Relaxed structures: GeP

One point defect at a time was put into a sheet of GeP: P vacancy; Ge-on-P antisite; P-on-Ge antisite. The perfect cell has 48 atoms. Its lattice was held, and the atoms relaxed.

A sheet of GeP, relaxed in r2SCAN:
48
Lattice="0 12.546 0 -10.8652 -6.273 0 0 0 17.662" pbc="T T F"
P -7.243 -4.182 6.548
P -9.054 -1.046 6.548
P -5.433 -1.045 6.548
P -1.811 -1.046 6.548
P -7.243 2.091 6.548
P -3.622 2.091 6.548
P 0 2.091 6.548
P -9.054 5.228 6.548
P -5.433 5.228 6.548
P -1.811 5.228 6.548
P -3.622 8.364 6.548
P 0 8.364 6.548
Ge -9.054 -5.228 7.598
Ge -7.243 -2.091 7.598
Ge -3.622 -2.091 7.598
Ge -9.054 1.046 7.598
Ge -5.433 1.045 7.598
Ge -1.811 1.046 7.598
Ge -7.243 4.182 7.598
Ge -3.622 4.182 7.598
Ge 0 4.182 7.598
Ge -5.433 7.319 7.598
Ge -1.811 7.319 7.598
Ge 0 10.455 7.598
Ge -9.054 -5.228 10.066
Ge -7.243 -2.091 10.066
Ge -3.622 -2.091 10.066
Ge -9.054 1.046 10.066
Ge -5.433 1.045 10.066
Ge -1.811 1.046 10.066
Ge -7.243 4.182 10.066
Ge -3.622 4.182 10.066
Ge 0 4.182 10.066
Ge -5.433 7.319 10.066
Ge -1.811 7.319 10.066
Ge 0 10.455 10.066
P -7.243 -4.182 11.115
P -9.054 -1.046 11.115
P -5.433 -1.045 11.115
P -1.811 -1.046 11.115
P -7.243 2.091 11.115
P -3.622 2.091 11.115
P 0 2.091 11.115
P -9.054 5.228 11.115
P -5.433 5.228 11.115
P -1.811 5.228 11.115
P -3.622 8.364 11.115
P 0 8.364 11.115

A sheet of GeP, relaxed in PBEsol:
48
Lattice="0 12.485 0 -10.8123 -6.2425 0 0 0 17.662" pbc="T T F"
P -7.208 -4.162 6.531
P -9.01 -1.04 6.531
P -5.406 -1.04 6.531
P -1.802 -1.04 6.531
P -7.208 2.081 6.531
P -3.604 2.081 6.531
P 0 2.081 6.531
P -9.01 5.202 6.531
P -5.406 5.202 6.531
P -1.802 5.202 6.531
P -3.604 8.323 6.531
P 0 8.323 6.531
Ge -9.01 -5.202 7.6
Ge -7.208 -2.081 7.6
Ge -3.604 -2.081 7.6
Ge -9.01 1.04 7.6
Ge -5.406 1.04 7.6
Ge -1.802 1.04 7.6
Ge -7.208 4.162 7.6
Ge -3.604 4.162 7.6
Ge 0 4.162 7.6
Ge -5.406 7.283 7.6
Ge -1.802 7.283 7.6
Ge 0 10.404 7.6
Ge -9.01 -5.202 10.063
Ge -7.208 -2.081 10.063
Ge -3.604 -2.081 10.063
Ge -9.01 1.04 10.063
Ge -5.406 1.04 10.063
Ge -1.802 1.04 10.063
Ge -7.208 4.162 10.063
Ge -3.604 4.162 10.063
Ge 0 4.162 10.063
Ge -5.406 7.283 10.063
Ge -1.802 7.283 10.063
Ge 0 10.404 10.063
P -7.208 -4.162 11.132
P -9.01 -1.04 11.132
P -5.406 -1.04 11.132
P -1.802 -1.04 11.132
P -7.208 2.081 11.132
P -3.604 2.081 11.132
P 0 2.081 11.132
P -9.01 5.202 11.132
P -5.406 5.202 11.132
P -1.802 5.202 11.132
P -3.604 8.323 11.132
P 0 8.323 11.132

A sheet of GeP, relaxed in r2SCAN+D3(BJ)-ATM:
48
Lattice="0 12.5065 0 -10.8309 -6.2532 0 0 0 17.662" pbc="T T F"
P -7.221 -4.169 6.551
P -9.026 -1.042 6.551
P -5.415 -1.042 6.551
P -1.805 -1.042 6.551
P -7.221 2.084 6.551
P -3.61 2.084 6.551
P 0 2.084 6.551
P -9.026 5.211 6.551
P -5.415 5.211 6.551
P -1.805 5.211 6.551
P -3.61 8.338 6.551
P 0 8.338 6.551
Ge -9.026 -5.211 7.601
Ge -7.221 -2.084 7.601
Ge -3.61 -2.084 7.601
Ge -9.026 1.042 7.601
Ge -5.415 1.042 7.601
Ge -1.805 1.042 7.601
Ge -7.221 4.169 7.601
Ge -3.61 4.169 7.601
Ge 0 4.169 7.601
Ge -5.415 7.295 7.601
Ge -1.805 7.295 7.601
Ge 0 10.422 7.601
Ge -9.026 -5.211 10.062
Ge -7.221 -2.084 10.062
Ge -3.61 -2.084 10.062
Ge -9.026 1.042 10.062
Ge -5.415 1.042 10.062
Ge -1.805 1.042 10.062
Ge -7.221 4.169 10.062
Ge -3.61 4.169 10.062
Ge 0 4.169 10.062
Ge -5.415 7.295 10.062
Ge -1.805 7.295 10.062
Ge 0 10.422 10.062
P -7.221 -4.169 11.113
P -9.026 -1.042 11.113
P -5.415 -1.042 11.113
P -1.805 -1.042 11.113
P -7.221 2.084 11.113
P -3.61 2.084 11.113
P 0 2.084 11.113
P -9.026 5.211 11.113
P -5.415 5.211 11.113
P -1.805 5.211 11.113
P -3.61 8.338 11.113
P 0 8.338 11.113

A neutral P vacancy in a sheet of GeP, 48-atom cell, relaxed in r2SCAN:
47
Lattice="0 12.546 0 -10.8652 -6.273 0 0 0 17.662" pbc="T T F"
P 0 2.091 6.418
P -7.233 -4.17 6.549
P -9.039 -1.043 6.549
P -3.632 2.103 6.549
P -9.059 5.213 6.549
P -1.826 5.23 6.549
P -1.806 11.486 6.549
P -5.424 -1.041 6.563
P -7.243 2.091 6.578
P -5.441 5.232 6.563
P -3.622 8.364 6.578
P 0 8.354 6.563
Ge -9.084 -5.211 7.538
Ge -1.782 1.062 7.538
Ge 0 4.148 7.538
Ge -7.235 -2.086 7.61
Ge -3.615 -2.084 7.618
Ge -9.057 1.036 7.618
Ge -5.423 1.048 7.618
Ge -7.25 4.189 7.618
Ge -3.63 4.187 7.61
Ge -5.442 7.321 7.618
Ge -1.808 7.309 7.618
Ge 0 10.446 7.61
Ge -9.22 -5.132 10.017
Ge -1.645 1.141 10.017
Ge 0 3.991 10.017
Ge -7.247 -2.093 10.078
Ge -3.598 -2.064 10.086
Ge -9.066 1.011 10.086
Ge -5.397 1.053 10.086
Ge -7.267 4.209 10.086
Ge -3.618 4.18 10.078
Ge -5.468 7.326 10.086
Ge -1.799 7.284 10.086
Ge 0 10.459 10.078
P -7.335 -4.189 11.099
P -9.106 -1.121 11.099
P -5.428 -1.043 11.132
P -1.771 -0.963 11.099
P -7.243 2.091 11.126
P -3.53 2.084 11.099
P -5.437 5.23 11.132
P -1.759 5.152 11.099
P -9.094 5.31 11.099
P -3.622 8.364 11.126
P 0 8.359 11.132

A neutral P vacancy in a sheet of GeP, 48-atom cell, relaxed in PBEsol:
47
Lattice="0 12.485 0 -10.8123 -6.2425 0 0 0 17.662" pbc="T T F"
P 0 2.081 6.377
P -7.197 -4.148 6.534
P -8.993 -1.037 6.534
P -5.397 -1.035 6.547
P -3.616 2.094 6.534
P -9.016 5.185 6.534
P -5.415 5.207 6.547
P -1.819 5.205 6.534
P 0 8.313 6.547
P -1.796 11.428 6.534
P -7.208 2.081 6.566
P -3.604 8.323 6.566
Ge -9.047 -5.181 7.532
Ge -1.765 1.062 7.532
Ge 0 4.119 7.532
Ge -7.199 -2.075 7.616
Ge -3.597 -2.072 7.624
Ge -9.014 1.03 7.624
Ge -5.396 1.042 7.624
Ge -7.215 4.17 7.624
Ge -3.613 4.167 7.616
Ge -5.417 7.285 7.624
Ge -1.798 7.273 7.624
Ge 0 10.393 7.616
Ge -9.217 -5.083 10.008
Ge -1.595 1.16 10.008
Ge 0 3.923 10.008
Ge -7.21 -2.082 10.08
Ge -3.575 -2.047 10.087
Ge -9.025 0.999 10.087
Ge -5.363 1.049 10.087
Ge -7.237 4.195 10.087
Ge -3.602 4.16 10.08
Ge -1.787 7.241 10.087
Ge -5.45 7.291 10.087
Ge 0 10.407 10.08
P -7.318 -4.172 11.113
P -9.074 -1.13 11.113
P -1.756 -0.94 11.113
P -7.208 2.081 11.143
P -3.494 2.07 11.113
P -1.738 5.112 11.113
P -9.056 5.302 11.113
P -3.604 8.323 11.143
P -5.401 -1.037 11.156
P -5.411 5.205 11.156
P 0 8.317 11.156

A neutral Ge-on-P antisite in a sheet of GeP, 48-atom cell, relaxed in r2SCAN:
48
Lattice="0 12.546 0 -10.8652 -6.273 0 0 0 17.662" pbc="T T F"
P -5.438 -1.048 6.524
P -7.243 2.091 6.508
P -5.427 5.225 6.524
P -3.622 8.364 6.508
P 0 8.37 6.524
P -7.245 -4.184 6.562
P -9.057 -1.046 6.562
P -1.812 -1.043 6.562
P -3.62 2.089 6.562
P 0 2.091 6.646
P -9.053 5.23 6.562
P -1.808 5.227 6.562
Ge -7.239 -2.088 7.596
Ge -5.447 1.041 7.576
Ge -1.83 1.035 7.637
Ge -9.051 1.06 7.576
Ge -7.232 4.172 7.576
Ge -3.627 4.185 7.596
Ge 0 4.204 7.637
Ge -9.036 7.308 7.637
Ge -5.418 7.314 7.576
Ge -1.814 7.333 7.576
Ge -3.633 10.445 7.576
Ge 0 10.449 7.596
Ge -5.465 1.036 10.039
Ge -9.046 1.078 10.039
Ge -7.219 4.159 10.039
Ge -5.4 7.309 10.039
Ge -1.819 7.351 10.039
Ge -3.646 10.432 10.039
Ge -7.248 -2.093 10.068
Ge -1.848 1.024 10.133
Ge -3.618 4.18 10.068
Ge 0 4.224 10.133
Ge -9.018 7.297 10.133
Ge 0 10.46 10.068
P -9.034 -0.988 11.095
P -5.433 -1.046 11.095
P -7.243 2.091 11.1
P -3.681 2.08 11.095
P -9.015 5.181 11.095
P -5.433 5.227 11.095
P -1.831 5.285 11.095
P -7.184 8.353 11.095
P -3.622 8.364 11.1
P 0 8.364 11.095
P -1.85 11.454 11.095
Ge 0 2.091 11.258

A neutral Ge-on-P antisite in a sheet of GeP, 48-atom cell, relaxed in PBEsol:
48
Lattice="0 12.485 0 -10.8123 -6.2425 0 0 0 17.662" pbc="T T F"
P -7.21 -4.163 6.547
P -9.013 -1.041 6.547
P -5.412 -1.044 6.502
P -1.803 -1.038 6.547
P -7.208 2.081 6.484
P -3.602 2.079 6.547
P -9.01 5.205 6.547
P -5.4 5.199 6.502
P -1.799 5.201 6.547
P -3.604 8.323 6.484
P 0 8.33 6.502
P 0 2.081 6.644
Ge -7.201 -2.077 7.6
Ge -5.423 1.035 7.574
Ge -1.825 1.027 7.645
Ge -9.007 1.058 7.574
Ge -7.195 4.15 7.574
Ge -3.611 4.166 7.6
Ge 0 4.188 7.645
Ge -8.988 7.27 7.645
Ge -5.389 7.277 7.574
Ge -1.806 7.3 7.574
Ge -3.617 10.393 7.574
Ge 0 10.396 7.6
Ge -5.443 1.029 10.033
Ge -9.002 1.078 10.033
Ge -7.18 4.135 10.033
Ge -5.369 7.271 10.033
Ge -1.811 7.321 10.033
Ge -3.633 10.378 10.033
Ge -7.212 -2.083 10.068
Ge -1.839 1.019 10.136
Ge -3.6 4.16 10.068
Ge 0 4.204 10.136
Ge -8.973 7.262 10.136
Ge 0 10.408 10.068
P -8.988 -0.977 11.111
P -5.405 -1.039 11.114
P -7.208 2.081 11.119
P -3.67 2.069 11.111
P -8.967 5.151 11.111
P -5.408 5.203 11.114
P -1.825 5.265 11.111
P -7.142 8.311 11.111
P -3.604 8.323 11.119
P 0 8.321 11.114
P -1.845 11.393 11.111
Ge 0 2.081 11.288

A neutral P-on-Ge antisite in a sheet of GeP, 48-atom cell, relaxed in r2SCAN:
48
Lattice="0 12.546 0 -10.8652 -6.273 0 0 0 17.662" pbc="T T F"
P -7.229 -4.174 6.538
P -1.822 -1.052 6.537
P -9.054 -1.033 6.537
P -5.431 -1.042 6.548
P -7.242 2.088 6.548
P -3.625 2.091 6.548
P -0.014 2.099 6.538
P -9.054 5.211 6.538
P -5.422 5.221 6.537
P -1.813 5.231 6.548
P -3.618 8.364 6.548
P -0.002 8.361 6.548
Ge -9.054 -5.228 7.547
Ge -10.862 -2.083 7.586
Ge -7.247 -2.083 7.586
Ge -3.628 -2.094 7.603
Ge -5.433 1.045 7.613
Ge -1.816 1.038 7.586
Ge -9.054 1.052 7.603
Ge -7.235 4.181 7.586
Ge -3.616 4.179 7.603
Ge -5.427 7.311 7.586
Ge -1.811 7.319 7.613
Ge -0.009 10.454 7.586
P -9.054 -5.228 10.048
Ge -10.836 -2.092 10.061
Ge -7.273 -2.092 10.061
Ge -3.637 -2.1 10.078
Ge -5.433 1.045 10.098
Ge -1.796 1.02 10.061
Ge -9.054 1.063 10.078
Ge -7.229 4.208 10.061
Ge -3.607 4.173 10.078
Ge -5.448 7.293 10.061
Ge -1.811 7.319 10.098
Ge -0.014 10.481 10.061
P -10.774 -4.235 11.084
P -7.335 -4.235 11.084
P -5.455 -1.072 11.137
P -1.826 -1.054 11.133
P -9.054 -1.028 11.133
P -10.853 2.123 11.137
P -7.255 2.123 11.137
P -3.588 2.085 11.137
P -5.418 5.219 11.133
P -1.789 5.201 11.137
P -9.054 5.333 11.084
P -3.656 8.358 11.137

A neutral P-on-Ge antisite in a sheet of GeP, 48-atom cell, relaxed in PBEsol:
48
Lattice="0 12.485 0 -10.8123 -6.2425 0 0 0 17.662" pbc="T T F"
P -7.194 -4.153 6.527
P -9.01 -1.026 6.517
P -5.403 -1.035 6.531
P -1.814 -1.048 6.517
P -7.206 2.075 6.531
P -3.61 2.081 6.531
P -0.015 2.089 6.527
P -9.01 5.185 6.527
P -5.394 5.195 6.517
P -1.806 5.207 6.531
P -3.598 8.324 6.531
P -0.003 8.318 6.531
Ge -9.01 -5.202 7.553
Ge -10.809 -2.069 7.588
Ge -7.212 -2.069 7.588
Ge -3.61 -2.084 7.606
Ge -9.01 1.047 7.606
Ge -5.406 1.04 7.618
Ge -1.811 1.031 7.588
Ge -7.196 4.159 7.588
Ge -3.598 4.158 7.606
Ge -5.397 7.274 7.588
Ge -1.802 7.283 7.618
Ge -0.012 10.401 7.588
P -9.01 -5.202 10.029
Ge -10.782 -2.08 10.058
Ge -7.238 -2.08 10.058
Ge -3.618 -2.089 10.076
Ge -5.406 1.04 10.1
Ge -1.788 1.014 10.058
Ge -9.01 1.056 10.076
Ge -7.192 4.187 10.058
Ge -3.591 4.154 10.076
Ge -5.421 7.256 10.058
Ge -1.802 7.283 10.1
Ge -0.016 10.43 10.058
P -10.712 -4.219 11.086
P -7.308 -4.219 11.086
P -9.01 5.318 11.086
P -5.428 -1.069 11.157
P -9.01 -1.024 11.154
P -1.817 -1.049 11.154
P -10.799 2.114 11.157
P -7.222 2.114 11.157
P -3.568 2.076 11.157
P -5.392 5.194 11.154
P -1.78 5.173 11.157
P -3.64 8.319 11.157

A neutral P-on-Ge antisite in a sheet of GeP, 48-atom cell, relaxed in r2SCAN+D3(BJ)-ATM:
48
Lattice="0 12.5065 0 -10.8309 -6.2532 0 0 0 17.662" pbc="T T F"
P -7.206 -4.16 6.54
P -9.026 -1.03 6.539
P -1.815 -1.048 6.539
P -0.014 2.093 6.54
P -9.026 5.194 6.54
P -5.405 5.205 6.539
P -5.413 -1.039 6.55
P -7.219 2.081 6.55
P -3.614 2.084 6.55
P -1.807 5.215 6.55
P -3.606 8.338 6.55
P -0.002 8.334 6.55
Ge -9.026 -5.211 7.55
Ge -10.828 -2.076 7.589
Ge -7.224 -2.076 7.589
Ge -3.616 -2.087 7.606
Ge -9.026 1.048 7.606
Ge -5.415 1.042 7.616
Ge -1.81 1.035 7.589
Ge -7.212 4.168 7.589
Ge -3.605 4.166 7.606
Ge -5.41 7.289 7.589
Ge -1.805 7.295 7.616
Ge -0.008 10.421 7.589
P -9.026 -5.211 10.046
Ge -10.802 -2.085 10.057
Ge -7.25 -2.085 10.057
Ge -3.625 -2.093 10.074
Ge -5.415 1.042 10.095
Ge -1.79 1.017 10.057
Ge -9.026 1.059 10.074
Ge -7.207 4.195 10.057
Ge -3.596 4.161 10.074
Ge -5.431 7.271 10.057
Ge -1.805 7.295 10.095
Ge -0.014 10.448 10.057
P -10.741 -4.221 11.081
P -7.311 -4.221 11.081
P -5.437 -1.069 11.135
P -1.82 -1.051 11.131
P -9.026 -1.025 11.131
P -10.819 2.117 11.135
P -7.233 2.117 11.135
P -3.576 2.079 11.135
P -5.401 5.203 11.131
P -1.783 5.185 11.135
P -9.026 5.315 11.081
P -3.644 8.332 11.135
